Relaxed structures from a DFT study of Na on Ti's site in TiO2 (P42/mnm)

They can include metastable forms and reference structures, such as a clean host or a free molecule. Learned potentials proposed many of the starting structures, and made any amorphous part.

A periodic cell (NaO52Ti25, charge -3), relaxed in r2SCAN:
78
Lattice="9.1927 0 -2.9531 0 4.5963 -8.8593 4.5963 9.1927 0" pbc="T T T"
Ti 6.926 6.845 -10.353
Ti 11.532 11.465 -10.361
O 10.078 8.286 -10.316
O 8.287 10.078 -10.344
O 10.084 12.895 -10.312
O 8.215 5.57 -10.117
Ti 9.174 4.584 -8.894
O 1.496 6.093 -8.855
O 3.233 7.842 -8.852
Ti 4.617 9.159 -8.856
Ti 9.145 9.215 -8.867
O 5.986 10.622 -8.855
O 7.775 12.413 -8.859
O 12.364 12.388 -8.852
Ti 4.611 4.616 -8.85
O 5.934 6.032 -8.828
O 10.594 6.004 -8.842
O 7.764 7.836 -8.83
O 10.555 10.587 -8.847
O 5.48 3.709 -7.398
O 3.683 5.497 -7.364
Ti 2.278 6.881 -7.391
Ti 6.931 6.878 -7.377
Ti 11.458 6.904 -7.38
O 5.502 8.313 -7.381
O 10.084 8.294 -7.375
O 3.703 10.109 -7.377
O 8.283 10.086 -7.372
O 12.879 10.109 -7.422
Ti 6.85 11.539 -7.382
Ti 11.476 11.469 -7.398
O 8.282 5.513 -7.344
O 0.964 3.628 -7.165
O 3.246 3.176 -5.877
O 7.754 3.237 -5.94
Ti 4.585 4.581 -5.885
Ti 9.208 4.572 -5.916
O 5.99 5.995 -5.909
O 10.574 5.983 -5.916
O 3.205 7.81 -5.889
O 7.794 7.798 -5.9
Ti 4.607 9.165 -5.877
Ti 9.177 9.216 -5.912
O 6.029 10.557 -5.869
O 10.532 10.621 -5.93
O 12.817 10.167 -4.645
O 5.507 8.276 -4.463
Ti 2.3 2.286 -4.425
Ti 6.938 2.268 -4.441
O 0.907 3.678 -4.386
O 5.495 3.713 -4.436
O 10.084 3.682 -4.433
O 3.695 5.503 -4.431
O 8.284 5.479 -4.424
Ti 6.889 6.863 -4.428
Ti 11.525 6.901 -4.418
O 10.098 8.299 -4.446
O 8.301 10.086 -4.404
Na 9.193 0.005 -2.952
O 1.419 1.402 -2.954
O 6.008 1.382 -2.952
O 3.225 3.209 -2.958
O 7.798 3.171 -2.953
Ti 4.596 4.575 -2.952
Ti 9.196 4.608 -2.95
O 10.556 5.948 -2.955
O 6.022 5.957 -2.978
O 3.185 7.789 -2.964
O 7.848 7.763 -2.98
Ti 9.202 9.142 -2.953
O 12.281 7.715 -2.949
Ti 4.589 9.197 -2.919
O 5.563 8.225 -1.689
O 3.699 0.901 -1.495
Ti 2.299 2.274 -1.453
O 5.5 3.718 -1.468
O 3.704 5.511 -1.487
Ti 6.839 6.942 -1.473

A periodic cell (NaO52Ti25, charge -1), relaxed in r2SCAN:
78
Lattice="9.1927 0 -2.9531 0 4.5963 -8.8593 4.5963 9.1927 0" pbc="T T T"
Ti 6.929 6.892 -10.318
O 10.07 8.197 -10.334
O 8.289 10.072 -10.326
Ti 11.492 11.46 -10.314
O 10.099 12.871 -10.307
O 8.223 5.637 -10.037
Ti 9.204 4.595 -8.889
Ti 4.608 4.68 -8.878
O 3.102 7.678 -8.864
Ti 4.592 9.196 -8.87
O 5.948 10.643 -8.888
O 7.823 12.39 -8.857
O 12.38 12.373 -8.858
O 5.942 6.036 -8.806
O 10.635 6.017 -8.83
O 7.736 7.863 -8.809
Ti 9.186 9.147 -8.806
O 10.563 10.558 -8.838
O 5.496 3.737 -7.403
O 3.651 5.498 -7.379
Ti 6.9 6.885 -7.355
O 5.462 8.289 -7.387
O 10.094 8.278 -7.356
O 3.665 10.04 -7.376
O 8.282 10.07 -7.393
O 12.878 10.112 -7.413
Ti 11.428 11.516 -7.4
Ti 6.841 11.603 -7.405
O 8.281 5.524 -7.327
Ti 11.433 6.829 -7.251
O 0.955 3.681 -7.226
Ti 2.432 7.015 -7.178
O 3.26 3.184 -5.93
O 7.738 3.246 -5.948
Ti 4.588 4.579 -5.895
Ti 9.109 4.564 -5.917
O 5.977 6.009 -5.888
O 10.56 5.964 -5.877
O 7.774 7.804 -5.878
Ti 4.7 9.261 -5.904
Ti 9.151 9.27 -5.899
O 6.029 10.579 -5.923
O 10.507 10.652 -5.935
O 3.227 7.819 -5.821
O 12.782 10.198 -4.688
O 10.124 8.294 -4.471
Ti 2.298 2.349 -4.421
Ti 6.892 2.275 -4.422
O 10.062 3.605 -4.412
O 0.912 3.723 -4.397
O 5.496 3.743 -4.407
O 3.677 5.484 -4.415
O 8.257 5.452 -4.4
Ti 6.885 6.928 -4.425
O 5.506 8.3 -4.446
O 8.317 10.088 -4.408
Ti 11.472 6.89 -4.347
O 1.394 1.431 -3.1
O 6.075 1.352 -2.955
O 3.216 3.178 -2.969
Ti 9.227 4.536 -2.976
O 7.862 7.753 -2.973
Ti 4.507 9.249 -2.984
Ti 9.255 9.152 -2.963
Na 8.92 0.099 -2.896
O 7.776 3.179 -2.938
Ti 4.632 4.644 -2.939
O 10.527 5.933 -2.935
O 5.928 6.1 -2.878
O 12.3 7.639 -2.925
O 3.26 7.741 -2.907
O 3.859 0.956 -1.56
Ti 2.327 2.257 -1.552
O 5.468 3.707 -1.464
O 3.637 5.431 -1.459
Ti 7.03 6.853 -1.453
O 5.799 8.687 -1.478
O 1.568 0.691 -0.734

A periodic cell (NaO52Ti25, charge +1), relaxed in r2SCAN:
78
Lattice="9.1927 0 -2.9531 0 4.5963 -8.8593 4.5963 9.1927 0" pbc="T T T"
Ti 6.923 6.856 -10.334
O 10.081 8.191 -10.342
O 8.288 10.009 -10.318
Ti 11.493 11.496 -10.316
O 10.078 12.942 -10.311
O 8.222 5.603 -10.1
Ti 9.21 4.599 -8.915
O 3.099 7.694 -8.869
Ti 4.594 9.225 -8.865
O 5.934 10.662 -8.888
O 7.889 12.3 -8.851
Ti 4.712 4.561 -8.757
O 5.879 6.039 -8.844
O 10.629 6.041 -8.823
O 7.742 7.831 -8.811
Ti 9.238 9.083 -8.824
O 10.55 10.572 -8.839
O 12.371 12.382 -8.848
O 3.631 5.476 -7.375
O 8.246 5.519 -7.36
Ti 6.89 6.897 -7.38
O 5.446 8.292 -7.391
O 3.663 10.061 -7.364
O 8.262 10.054 -7.411
O 12.877 10.121 -7.404
Ti 11.448 11.483 -7.391
Ti 6.872 11.59 -7.425
O 5.507 3.731 -7.343
O 10.094 8.288 -7.334
O 1.009 3.706 -7.229
Ti 11.409 6.836 -7.233
Ti 2.459 7.02 -7.169
O 3.265 3.166 -5.9
O 7.732 3.233 -5.929
Ti 9.043 4.602 -5.945
O 5.952 6.03 -5.883
O 10.546 5.982 -5.863
O 7.757 7.801 -5.9
Ti 4.681 9.234 -5.93
Ti 9.102 9.314 -5.94
O 6.017 10.577 -5.922
O 10.507 10.636 -5.92
Ti 4.522 4.627 -5.828
O 3.241 7.828 -5.803
O 12.814 10.198 -4.62
Ti 2.227 2.331 -4.485
Ti 6.849 6.956 -4.459
O 10.103 8.292 -4.469
Ti 6.878 2.265 -4.408
O 0.901 3.734 -4.398
O 10.029 3.656 -4.421
O 5.506 3.763 -4.405
O 3.676 5.5 -4.386
O 8.237 5.461 -4.4
O 5.517 8.342 -4.419
O 8.271 10.055 -4.386
Ti 11.53 6.871 -4.342
Ti 9.259 9.055 -3.068
O 1.369 1.514 -3.023
O 3.251 3.211 -3.004
Ti 9.188 4.589 -2.975
O 7.894 7.702 -2.961
Ti 4.488 9.306 -2.994
Na 9.099 0.084 -2.929
O 5.936 1.398 -2.923
O 7.762 3.167 -2.943
Ti 4.713 4.649 -2.931
O 10.521 5.954 -2.923
O 5.933 6.11 -2.879
O 12.306 7.688 -2.923
O 3.263 7.768 -2.886
Ti 2.306 2.542 -1.646
O 3.625 5.428 -1.457
Ti 7.067 6.781 -1.46
O 5.944 8.64 -1.542
O 3.407 0.798 -1.4
O 5.479 3.733 -1.446
O 2.03 0.479 -0.853

A periodic cell (NaO52Ti25, atomic moments summing to 0.9 μB), relaxed in r2SCAN:
78
Lattice="9.1927 0 -2.9531 0 4.5963 -8.8593 4.5963 9.1927 0" pbc="T T T"
Ti 6.928 6.883 -10.326
O 10.076 8.181 -10.325
O 8.305 10.021 -10.326
Ti 11.487 11.471 -10.317
O 10.091 12.896 -10.311
O 8.23 5.633 -10.048
Ti 9.21 4.591 -8.893
Ti 4.616 4.664 -8.86
O 3.091 7.688 -8.858
Ti 4.574 9.192 -8.882
O 5.948 10.634 -8.888
O 7.857 12.343 -8.868
O 12.372 12.38 -8.86
O 5.934 6.037 -8.809
O 10.635 6.018 -8.818
O 7.735 7.854 -8.802
Ti 9.219 9.114 -8.792
O 10.553 10.563 -8.837
O 5.488 3.749 -7.391
O 3.631 5.491 -7.385
Ti 6.902 6.889 -7.363
O 5.457 8.286 -7.387
O 3.667 10.045 -7.369
O 8.283 10.063 -7.389
O 12.865 10.131 -7.431
Ti 11.406 11.54 -7.403
Ti 6.855 11.6 -7.429
O 8.275 5.523 -7.333
Ti 11.427 6.826 -7.254
O 10.098 8.276 -7.337
O 0.969 3.691 -7.238
Ti 2.446 7.027 -7.161
O 3.256 3.183 -5.921
O 7.729 3.248 -5.941
Ti 4.569 4.6 -5.879
Ti 9.084 4.583 -5.921
O 5.97 6.018 -5.876
O 10.567 5.962 -5.872
O 7.772 7.808 -5.877
Ti 4.69 9.243 -5.935
Ti 9.136 9.289 -5.894
O 6.024 10.58 -5.93
O 10.521 10.644 -5.926
O 3.239 7.828 -5.806
O 12.823 10.212 -4.655
Ti 2.253 2.339 -4.481
Ti 6.888 2.28 -4.413
O 10.059 3.587 -4.414
O 0.903 3.714 -4.398
O 5.494 3.748 -4.411
O 3.688 5.498 -4.407
O 8.274 5.459 -4.392
Ti 6.861 6.959 -4.439
O 5.509 8.32 -4.43
O 10.098 8.293 -4.446
O 8.296 10.093 -4.403
Ti 11.473 6.896 -4.344
O 1.4 1.454 -3.055
O 3.217 3.213 -3.001
Ti 9.233 4.531 -2.986
Ti 9.234 9.142 -2.973
Ti 4.456 9.3 -3.036
Na 8.937 0.095 -2.893
O 6.035 1.368 -2.947
O 7.774 3.178 -2.939
Ti 4.663 4.663 -2.943
O 10.531 5.923 -2.927
O 5.945 6.089 -2.883
O 12.302 7.647 -2.924
O 3.251 7.765 -2.893
O 7.836 7.769 -2.932
Ti 2.374 2.367 -1.636
O 3.781 0.964 -1.522
O 5.464 3.711 -1.462
O 3.641 5.437 -1.461
O 5.834 8.663 -1.485
Ti 7.065 6.761 -1.449
O 1.709 0.484 -0.748

A periodic cell (NaO128Ti63, charge -3), relaxed in r2SCAN:
192
Lattice="-9.1927 -9.1927 0 9.1927 -9.1927 0 0 -9.1927 11.8124" pbc="T T T"
Ti 6.908 -11.493 1.448
Ti -2.257 -16.131 1.478
Ti 2.291 -16.101 1.451
O -3.701 -14.684 1.48
O 0.899 -14.681 1.486
O -5.484 -12.902 1.48
O -0.896 -12.888 1.468
O 3.696 -12.889 1.483
Ti -6.93 -11.456 1.48
Ti -2.295 -11.495 1.48
Ti 2.304 -11.498 1.48
O -3.688 -10.096 1.469
O 0.905 -10.098 1.47
O 5.487 -10.092 1.486
O -5.481 -8.301 1.486
O -0.898 -8.295 1.47
O 3.695 -8.297 1.469
Ti -2.298 -6.896 1.478
Ti 2.304 -6.901 1.48
O -3.689 -5.504 1.483
O 0.903 -5.506 1.469
O -0.893 -3.712 1.486
O -0.97 -17.413 1.692
O -8.214 -10.171 1.692
Ti 0 -18.393 2.912
Ti -4.593 -13.793 2.922
O 1.399 -12.393 2.949
O -1.394 -10.593 2.948
O 3.199 -10.592 2.95
O -3.192 -7.801 2.949
O 1.401 -7.8 2.948
O -1.392 -6.001 2.949
O -3.249 -16.961 2.987
O 1.417 -16.975 2.969
O 3.215 -15.177 2.976
O -1.426 -15.136 2.988
Ti -0.013 -13.796 2.955
Ti 4.599 -13.794 2.963
O -7.76 -12.449 2.987
O -3.19 -12.39 2.954
O 5.983 -12.408 2.977
O -5.937 -10.625 2.987
O 7.783 -10.611 2.969
Ti -4.596 -9.211 2.956
Ti 0.004 -9.196 2.963
Ti 4.604 -9.184 2.955
O 3.197 -6.003 2.955
Ti 0.02 -4.599 2.957
O 3.702 -17.494 4.429
Ti -2.296 -16.089 4.432
Ti 2.31 -16.082 4.408
O -3.697 -14.688 4.44
O 0.898 -14.69 4.428
O 5.503 -14.696 4.432
O -5.488 -12.897 4.44
O -0.889 -12.877 4.437
O 3.697 -12.89 4.432
O 8.301 -12.896 4.428
Ti -6.89 -11.496 4.432
Ti -2.291 -11.489 4.442
Ti 2.303 -11.496 4.424
Ti 6.888 -11.505 4.408
O -3.678 -10.089 4.437
O 0.906 -10.1 4.412
O 5.497 -10.092 4.429
O -0.9 -8.293 4.411
O 3.685 -8.304 4.438
Ti -2.295 -6.897 4.423
Ti 2.298 -6.904 4.443
O 0.895 -5.515 4.437
O 0.917 -19.302 4.483
O -0.91 -17.476 4.482
O -1.397 -19.79 5.907
Ti 0.004 -18.39 5.88
O -3.206 -16.986 5.916
O 1.404 -16.988 5.908
O -5.991 -15.19 5.897
O -1.4 -15.179 5.916
O 3.202 -15.19 5.912
Ti -4.594 -13.793 5.884
Ti 0.003 -13.792 5.904
Ti 4.6 -13.794 5.925
O -7.786 -12.407 5.915
O -3.195 -12.395 5.897
O 1.407 -12.407 5.893
O 5.997 -12.395 5.912
O -5.98 -10.6 5.916
O -1.397 -10.597 5.902
O 3.213 -10.6 5.894
Ti -4.594 -9.197 5.904
Ti 0.004 -9.197 5.929
Ti 4.599 -9.195 5.904
O -3.206 -7.793 5.893
O 1.404 -7.796 5.902
O -1.4 -5.987 5.894
Ti 0.003 -4.599 5.905
O 0.917 -10.111 7.326
O -0.91 -8.283 7.327
O -0.889 -22.07 7.372
Ti -2.29 -20.683 7.366
Ti 2.303 -20.689 7.385
O -3.678 -19.281 7.372
O 0.907 -19.293 7.397
O -5.491 -17.494 7.38
O -0.9 -17.486 7.397
O 3.685 -17.497 7.372
Ti -6.882 -16.081 7.401
Ti -2.296 -16.09 7.384
Ti 2.298 -16.095 7.366
Ti 6.895 -16.089 7.375
O -8.295 -14.691 7.38
O -3.69 -14.696 7.377
O 0.895 -14.708 7.372
O 5.496 -14.689 7.369
O -5.496 -12.889 7.377
O -0.891 -12.895 7.381
O 3.704 -12.897 7.369
Ti -2.305 -11.504 7.4
Ti 2.303 -11.496 7.376
O -3.695 -10.091 7.38
Ti 0.003 -18.389 8.846
O -7.776 -16.975 8.839
O 5.944 -16.961 8.822
O -5.978 -15.177 8.832
O 7.767 -15.137 8.823
Ti -4.592 -13.793 8.846
O -3.209 -12.408 8.832
O 1.433 -12.45 8.822
O -1.41 -10.61 8.84
O 3.256 -10.625 8.822
Ti -0.01 -22.988 8.853
O -3.19 -21.583 8.854
O 1.399 -21.585 8.859
O -1.393 -19.786 8.861
O 3.2 -19.784 8.859
Ti -4.596 -18.405 8.853
Ti 4.603 -18.374 8.854
O -3.193 -16.994 8.859
O 1.4 -16.992 8.861
O -1.392 -15.193 8.859
O 3.197 -15.195 8.854
Ti 0.018 -13.79 8.853
Ti 4.599 -13.792 8.887
Ti 0.002 -9.194 8.896
O 8.221 -17.415 10.118
O 0.977 -10.172 10.117
O 0.899 -23.874 10.323
O -0.896 -22.08 10.34
O 3.696 -22.082 10.326
Ti -2.294 -20.687 10.328
Ti 2.305 -20.689 10.33
O -3.688 -19.289 10.34
O 0.905 -19.291 10.338
O 5.488 -19.285 10.322
O -5.482 -17.493 10.322
O -0.898 -17.488 10.338
O 3.695 -17.489 10.34
Ti -2.298 -16.089 10.328
Ti 2.303 -16.093 10.329
Ti 6.937 -16.128 10.326
O -3.69 -14.697 10.325
O 0.903 -14.698 10.341
O 5.491 -14.684 10.329
O -0.892 -12.904 10.323
O 3.709 -12.902 10.329
Ti 2.26 -11.456 10.328
Ti -6.898 -16.1 10.36
Ti -2.283 -11.487 10.358
O -1.382 -24.392 11.81
Ti 0.005 -22.986 11.81
O -3.19 -21.582 11.81
O 1.405 -21.59 11.81
O -6 -19.775 11.81
O -1.394 -19.787 11.811
O 3.204 -19.79 11.81
Ti -4.595 -18.39 11.811
Ti 0.004 -18.389 11.81
Ti 4.604 -18.392 11.811
O -3.197 -16.989 11.81
O 1.402 -16.992 11.81
O 6.007 -17.004 11.81
O -7.695 -16.896 11.81
O -5.96 -15.16 11.81
O -1.398 -15.189 11.81
O 3.196 -15.196 11.811
Ti -4.594 -13.794 11.81
Ti 0.005 -13.796 11.81
Ti 4.599 -13.792 11.811
O -3.226 -12.427 11.811
O 1.389 -12.387 11.811
O -1.491 -10.691 11.811
Na 0.004 -9.197 11.81

A periodic cell (NaO128Ti63, charge -1), relaxed in r2SCAN:
192
Lattice="-9.1927 -9.1927 0 9.1927 -9.1927 0 0 -9.1927 11.8124" pbc="T T T"
O -3.18 -12.383 0.007
O 1.403 -12.412 0.001
O 5.921 -12.447 0.007
O -5.949 -10.562 0.02
O -1.376 -10.592 0.004
O 3.219 -10.613 0.003
Ti 4.589 -9.206 0.004
O -3.159 -7.791 0.008
O 1.398 -7.775 0.004
O 6.014 -7.803 0.01
O -1.382 -5.974 0.006
O 3.207 -5.981 0.001
Ti 0.026 -4.556 0.004
Ti -4.581 -13.775 0.05
Na 8.917 -9.08 0.054
Ti -2.274 -16.088 1.49
O 0.895 -14.761 1.473
O -3.706 -14.655 1.488
O -5.496 -12.877 1.48
O -0.876 -12.895 1.468
O 3.666 -12.937 1.479
Ti -2.281 -11.486 1.486
Ti 2.305 -11.5 1.487
Ti 6.913 -11.474 1.451
Ti -6.958 -11.387 1.48
O -3.666 -10.071 1.476
O 0.913 -10.091 1.471
O 5.501 -10.083 1.486
O -5.501 -8.284 1.471
O -0.891 -8.288 1.473
O 3.695 -8.29 1.465
Ti -2.275 -6.878 1.485
Ti 2.306 -6.878 1.483
O -3.728 -5.528 1.476
O 0.922 -5.467 1.466
O -0.895 -3.695 1.488
O -8.236 -10.096 1.641
Ti 2.438 -15.981 1.673
O -0.967 -17.333 1.776
Ti 0.012 -18.373 2.929
Ti -4.611 -13.745 2.948
O 3.205 -10.598 2.946
Ti -4.578 -9.207 2.949
Ti 0 -9.181 2.943
O 1.401 -7.783 2.933
O 3.207 -5.983 2.946
O 1.449 -16.966 2.974
O -3.256 -16.937 2.995
O 3.228 -15.162 3.03
O -1.443 -15.098 2.999
Ti -0.018 -13.797 2.961
Ti 4.684 -13.727 2.962
O -7.771 -12.397 2.978
O -3.185 -12.375 2.957
O 1.402 -12.397 2.953
O 5.993 -12.394 2.971
O -5.949 -10.592 2.98
O -1.381 -10.59 2.953
O 7.793 -10.594 2.962
Ti 4.615 -9.161 2.954
O -3.197 -7.781 2.953
O -1.394 -5.978 2.95
Ti 0.024 -4.567 2.959
O 3.699 -17.486 4.445
Ti -2.288 -16.076 4.444
O -3.695 -14.659 4.442
O 0.905 -14.692 4.439
O 5.493 -14.674 4.439
O -5.484 -12.866 4.444
O -0.875 -12.867 4.44
O 3.696 -12.875 4.423
O 8.299 -12.875 4.425
Ti -6.888 -11.471 4.439
Ti -2.284 -11.486 4.444
Ti 2.302 -11.481 4.423
Ti 6.916 -11.464 4.436
O -3.677 -10.08 4.436
O 0.907 -10.085 4.412
O 5.511 -10.084 4.421
O -0.901 -8.282 4.409
O 3.685 -8.301 4.429
Ti -2.302 -6.88 4.427
Ti 2.307 -6.881 4.413
O 0.898 -5.495 4.427
O 0.928 -19.267 4.485
O -0.901 -17.457 4.5
Ti 2.26 -16.139 4.537
O 1.405 -21.575 5.909
O -1.383 -19.79 5.91
Ti -4.586 -18.373 5.901
Ti -0.016 -18.399 5.896
O -3.195 -16.963 5.917
O 5.982 -16.967 5.897
O -5.982 -15.171 5.856
O -1.381 -15.159 5.922
O 3.198 -15.182 5.924
O 7.785 -15.163 5.897
Ti -9.183 -13.782 5.905
Ti -4.579 -13.789 5.889
Ti 0.026 -13.775 5.914
Ti 4.563 -13.744 5.912
O -3.183 -12.375 5.918
O 1.409 -12.378 5.907
O 5.994 -12.381 5.909
O -5.969 -10.596 5.93
O -1.392 -10.579 5.904
O 3.209 -10.581 5.903
Ti -4.596 -9.192 5.907
Ti 0.018 -9.185 5.887
O 1.401 -7.787 5.867
O 1.393 -16.974 5.96
Ti -6.876 -16.09 7.339
O 0.902 -10.07 7.337
O -0.926 -8.265 7.331
O -0.885 -22.067 7.381
Ti -2.293 -20.695 7.389
Ti 2.302 -20.692 7.396
O -3.648 -19.276 7.35
O 0.913 -19.284 7.407
O -5.46 -17.482 7.369
O -0.884 -17.477 7.402
O 3.678 -17.49 7.381
Ti -2.271 -16.071 7.385
Ti 2.318 -16.054 7.444
Ti 6.859 -16.05 7.37
O -8.281 -14.665 7.362
O -3.69 -14.691 7.384
O 5.479 -14.654 7.371
O 0.932 -14.645 7.413
O -5.506 -12.904 7.391
O -0.886 -12.87 7.384
O 3.667 -12.882 7.394
Ti -2.285 -11.466 7.394
Ti 2.278 -11.428 7.389
O -3.669 -10.069 7.399
O -7.811 -16.948 8.704
Ti -4.524 -18.379 8.845
Ti 0.01 -18.386 8.848
O -3.126 -16.991 8.847
O 5.912 -16.922 8.821
O -5.982 -15.216 8.814
O 7.748 -15.114 8.817
Ti -4.574 -13.777 8.841
O -3.216 -12.401 8.83
O 3.264 -10.582 8.825
Ti -0.092 -9.103 8.831
Ti -0.014 -23.014 8.85
O -3.188 -21.576 8.862
O 1.4 -21.591 8.87
O -1.382 -19.786 8.867
O 3.209 -19.795 8.87
Ti 4.593 -18.356 8.861
O 1.403 -16.967 8.878
O -1.378 -15.158 8.868
O 3.216 -15.178 8.882
Ti 4.619 -13.773 8.863
Ti 0.011 -13.729 8.872
O 1.347 -12.251 8.924
O -1.344 -10.62 8.885
O 8.169 -17.371 10.07
Ti -6.863 -16.116 10.234
O 0.885 -23.953 10.335
O -0.877 -22.093 10.344
O 3.667 -22.129 10.336
Ti -2.266 -20.687 10.349
Ti 2.295 -20.696 10.33
O -3.663 -19.299 10.343
O 0.917 -19.284 10.345
O 5.499 -19.275 10.324
O -0.883 -17.478 10.345
O -5.321 -17.424 10.27
Ti -2.258 -16.064 10.334
Ti 6.871 -16.08 10.342
O -3.719 -14.723 10.339
O 5.474 -14.653 10.335
O 0.931 -14.643 10.339
O -0.927 -12.911 10.342
O 3.699 -12.844 10.337
O 1.201 -9.674 10.341
O 3.69 -17.484 10.354
Ti 2.296 -16.072 10.365
Ti -2.331 -11.506 10.364
Ti 2.42 -11.46 10.353
O -7.629 -17.672 11.077
O -1.403 -24.385 11.811
Ti 0.029 -23.006 11.81
Ti 0.015 -18.388 11.806
Ti -4.555 -18.337 11.792
O -6.105 -15.305 11.807
Ti -4.622 -13.817 11.803
O 1.372 -12.294 11.779
O -1.5 -10.729 11.8

A periodic cell (NaO128Ti63, charge +1), relaxed in r2SCAN:
192
Lattice="-9.1927 -9.1927 0 9.1927 -9.1927 0 0 -9.1927 11.8124" pbc="T T T"
Na -0.044 -18.298 0.025
O -1.39 -15.197 0.008
Ti 0.007 -13.79 0.028
O -3.193 -12.393 0.012
O 1.394 -12.418 0.003
O 5.959 -12.418 0.009
O -5.892 -10.691 0.026
O -1.401 -10.605 0.009
O 3.218 -10.618 0.004
O 1.392 -7.798 0.001
O 6.031 -7.823 0.004
O -1.409 -6.005 0.008
O 3.215 -6.015 -0.001
Ti -0.002 -4.611 0.001
O -1.443 -1.49 0.001
Ti -4.53 -13.851 0.065
Ti -4.479 -9.299 0.12
Ti -2.242 -16.138 1.486
O 0.907 -14.762 1.469
O -3.683 -14.695 1.505
O -5.485 -12.932 1.484
O -0.88 -12.912 1.486
O 3.672 -12.937 1.48
Ti -2.239 -11.543 1.496
Ti 2.304 -11.505 1.481
Ti -6.931 -11.441 1.481
Ti 6.956 -11.449 1.461
O -3.654 -10.103 1.533
O 0.902 -10.104 1.467
O 5.512 -10.094 1.484
O -5.521 -8.329 1.481
O -0.918 -8.309 1.467
O 3.702 -8.304 1.466
Ti -2.299 -6.892 1.491
Ti 2.302 -6.907 1.458
O -3.729 -5.53 1.471
O 0.913 -5.491 1.465
O -0.895 -3.702 1.482
O -0.922 -17.377 1.716
Ti 2.482 -15.966 1.675
O -8.172 -10.105 1.65
Ti 0.04 -18.381 2.92
O 3.205 -10.61 2.946
Ti -0.014 -9.189 2.919
Ti 4.629 -9.195 2.923
O 1.397 -7.795 2.929
O -1.405 -5.998 2.937
O 3.207 -6.004 2.942
Ti 0.013 -4.567 2.938
O -3.232 -16.973 2.99
O 1.459 -16.958 2.962
O -1.421 -15.141 2.998
Ti -4.61 -13.761 2.957
Ti 0.013 -13.843 2.991
Ti 4.703 -13.732 2.957
O -7.771 -12.423 2.979
O -3.181 -12.398 2.964
O 1.402 -12.418 2.954
O 6.005 -12.39 2.956
O -5.935 -10.63 2.99
O -1.38 -10.613 2.958
O 7.811 -10.597 2.967
Ti -4.626 -9.192 3.031
O -3.215 -7.794 2.958
O 3.25 -15.167 3.05
Ti -2.296 -16.088 4.439
O 5.506 -14.678 4.437
O -5.48 -12.888 4.449
O -0.88 -12.897 4.444
O 3.702 -12.888 4.422
O 8.296 -12.891 4.422
Ti -6.893 -11.486 4.444
Ti -2.299 -11.513 4.437
Ti 2.306 -11.508 4.416
Ti 6.909 -11.482 4.437
O 0.912 -10.1 4.403
O 5.5 -10.097 4.425
O -0.897 -8.299 4.409
O 3.676 -8.31 4.413
Ti -2.304 -6.891 4.428
Ti 2.305 -6.874 4.368
O 0.897 -5.513 4.417
O 0.929 -19.28 4.485
O -0.892 -17.47 4.488
O 3.688 -17.505 4.466
Ti 2.241 -16.148 4.546
O -3.686 -14.682 4.453
O 0.901 -14.712 4.455
O -3.675 -10.094 4.451
Ti 0.025 -9.237 5.845
Ti 4.555 -9.168 5.84
O -1.399 -19.799 5.912
Ti -0.03 -18.41 5.887
O -3.222 -16.984 5.92
O 5.988 -16.984 5.899
O -5.981 -15.19 5.864
O -1.399 -15.189 5.946
O 3.196 -15.201 5.923
Ti -4.584 -13.802 5.897
Ti -0.01 -13.794 5.934
Ti 4.543 -13.761 5.903
O -7.787 -12.401 5.912
O -3.17 -12.381 5.932
O 1.4 -12.4 5.907
O 5.991 -12.39 5.909
O -5.97 -10.606 5.931
O -1.373 -10.596 5.909
O 3.207 -10.609 5.902
Ti -4.585 -9.222 5.949
O 1.399 -7.796 5.86
O -1.4 -5.988 5.896
Ti 0.028 -4.623 5.876
O 1.386 -16.993 5.963
O -3.666 -19.293 7.347
Ti -6.913 -16.121 7.272
O 0.934 -10.062 7.347
O -0.904 -8.269 7.322
O -0.897 -22.075 7.365
Ti -2.278 -20.737 7.38
Ti 2.296 -20.699 7.394
O 0.899 -19.296 7.405
O -5.507 -17.526 7.382
O -0.927 -17.504 7.41
O 3.693 -17.502 7.392
Ti -2.311 -16.108 7.392
Ti 2.317 -16.082 7.444
Ti 6.856 -16.06 7.365
O -8.287 -14.669 7.365
O -3.68 -14.682 7.39
O 0.919 -14.674 7.414
O 5.491 -14.684 7.363
O -5.484 -12.888 7.389
O -0.89 -12.887 7.4
O 3.675 -12.922 7.393
Ti -2.258 -11.47 7.388
Ti 2.258 -11.472 7.378
O -3.656 -10.084 7.406
Ti -4.536 -18.519 8.741
Ti -0.061 -22.974 8.827
Ti -0.006 -18.402 8.839
O 5.965 -16.965 8.837
O -7.807 -16.875 8.761
O -5.936 -15.167 8.774
O 7.761 -15.131 8.819
Ti -4.501 -13.706 8.838
O 3.297 -10.681 8.832
Ti -0.07 -9.046 8.775
O -3.205 -21.584 8.861
O 1.394 -21.599 8.87
O -1.406 -19.802 8.866
O 3.209 -19.799 8.874
Ti 4.611 -18.373 8.879
O -3.268 -16.99 8.893
O 1.396 -16.989 8.878
O -1.404 -15.203 8.872
O 3.218 -15.208 8.88
Ti -0.006 -13.794 8.877
Ti 4.646 -13.83 8.853
O -3.177 -12.368 8.851
O 1.355 -12.313 8.914
O -1.303 -10.595 8.894
O 8.285 -17.367 10.129
Ti -6.864 -15.841 10.133
O 1.377 -9.745 10.249
O 0.859 -23.913 10.335
O -0.901 -22.086 10.348
O 3.669 -22.125 10.336
Ti -2.289 -20.692 10.348
Ti 2.296 -20.693 10.328
O -3.699 -19.257 10.341
O 0.899 -19.298 10.345
O 5.516 -19.286 10.331
O -0.916 -17.5 10.344
Ti -2.315 -16.103 10.336
Ti 6.922 -16.114 10.347
O -3.712 -14.696 10.341
O 0.918 -14.68 10.346
O 5.512 -14.694 10.334
O -0.922 -12.924 10.345
O 3.717 -12.949 10.34
O -5.762 -17.599 10.399
O 3.699 -17.498 10.353
Ti 2.297 -16.098 10.357
Ti 2.447 -11.634 10.358
Ti -2.243 -11.458 10.368
O -7.139 -17.916 10.932
Ti 4.63 -22.938 11.802
Ti -0.003 -18.402 11.791
Ti 4.6 -18.403 11.806
O -3.245 -16.999 11.804
O -6.103 -15.319 11.789
O 1.366 -12.336 11.787
